Ca2ZnWO6 (P21/c)

This crystal was modelled from Sr2ZnWO6 (P21/c) by replacing Sr by Ca.

LDA: plane-wave DFT (VASP), gave the structure
HSE06: hybrid DFT (VASP), at the LDA geometry
PET-OMAD-S: machine-learned potential, relaxed for itself

Computing times, on virtual CPUs of a shared server
Method | k-points | One run
LDA (VASP) | 5×4×3 | 5.3 min on 2 CPUs
HSE06 (VASP) | 3×2×2 | 7.1 min on 16 CPUs
PET-OMAD-S | n/a | under 1 s on 1 CPU
One run is the wall time to compute the 20-atom cell from scratch, at fixed geometry with those k-points, plus any analysis of its bands, orbitals and charges, which differs between methods.

The HSE06 k-mesh misses a band edge, which was reached by a step of 0.23 eV along the LDA bands. Spin-orbit coupling is left out of the properties listed below, though the crystal holds W.

Monoclinic, P21/c (No. 14), with a = 5.332 Å, b = 5.548 Å, c = 9.246 Å, β = 124.7°
O 4e (0.741, 0.286, 0.055), 4e (0.161, 0.309, 0.453), 4e (0.357, 0.467, 0.258)
Zn 2c (0, 0, 1/2)
Ca 4e (0.232, 0.059, 0.247)
W 2b (1/2, 0, 0)

Ca has 8 O at 2.28 to 2.72 Å; Zn has 6 O at 2.05 to 2.09 Å; W has 6 O at 1.92 Å.

Band gap (eV): LDA gives 2.99, HSE06 gives 4.43
Formation energy (eV/atom): LDA gives −2.865
Volume per atom (Å³): LDA gives 11.24, PET-OMAD-S gives 11.56
Bulk modulus (GPa): PET-OMAD-S gives 149
Harmonic-mean hole mass (m_e): LDA gives 0.77

In LDA the gap is direct; the valence edge is mainly O p and Zn d; the conduction edge is mainly W d.

At 0 K, PET-OMAD-S finds no imaginary vibration in a supercell of 80 atoms.